Relaxed structures: Sc4Pt2PdCu

In Sc4Pt2PdCu, every Cu atom was replaced by Li or Ni. Each began in the structure of Sc4Pt2PdCu, and the atoms and the lattice relaxed within its symmetry.

Sc4Pt2PdCu (R-3m), relaxed in PBEsol (VASP):
{"group": "R-3m", "cell": {"a": 4.594, "c": 22.515}, "sites": [["Cu", "3b", 0, 0, 0.5], ["Pd", "3a", 0, 0, 0], ["Pt", "6c", 0, 0, 0.2501], ["Sc", "6c", 0, 0, 0.1259], ["Sc", "6c", 0, 0, 0.3758]]}

Sc4Pt2PdLi (R-3m), relaxed in PBEsol (VASP):
{"group": "R-3m", "cell": {"a": 4.616, "c": 22.681}, "sites": [["Li", "3b", 0, 0, 0.5], ["Pd", "3a", 0, 0, 0], ["Pt", "6c", 0, 0, 0.2467], ["Sc", "6c", 0, 0, 0.1234], ["Sc", "6c", 0, 0, 0.373]]}

Sc4Pt2PdLi (R-3m), held on the lattice of Sc4Pt2PdCu, relaxed in r2SCAN (VASP):
{"group": "R-3m", "cell": {"a": 4.633, "c": 22.715}, "sites": [["Li", "3b", 0, 0, 0.5], ["Pd", "3a", 0, 0, 0], ["Pt", "6c", 0, 0, 0.2466], ["Sc", "6c", 0, 0, 0.1235], ["Sc", "6c", 0, 0, 0.3731]]}

Sc4Pt2PdLi (R-3m), held on the lattice of Sc4Pt2PdCu, relaxed in PBEsol (VASP):
{"group": "R-3m", "cell": {"a": 4.594, "c": 22.515}, "sites": [["Li", "3b", 0, 0, 0.5], ["Pd", "3a", 0, 0, 0], ["Pt", "6c", 0, 0, 0.2469], ["Sc", "6c", 0, 0, 0.1237], ["Sc", "6c", 0, 0, 0.3732]]}
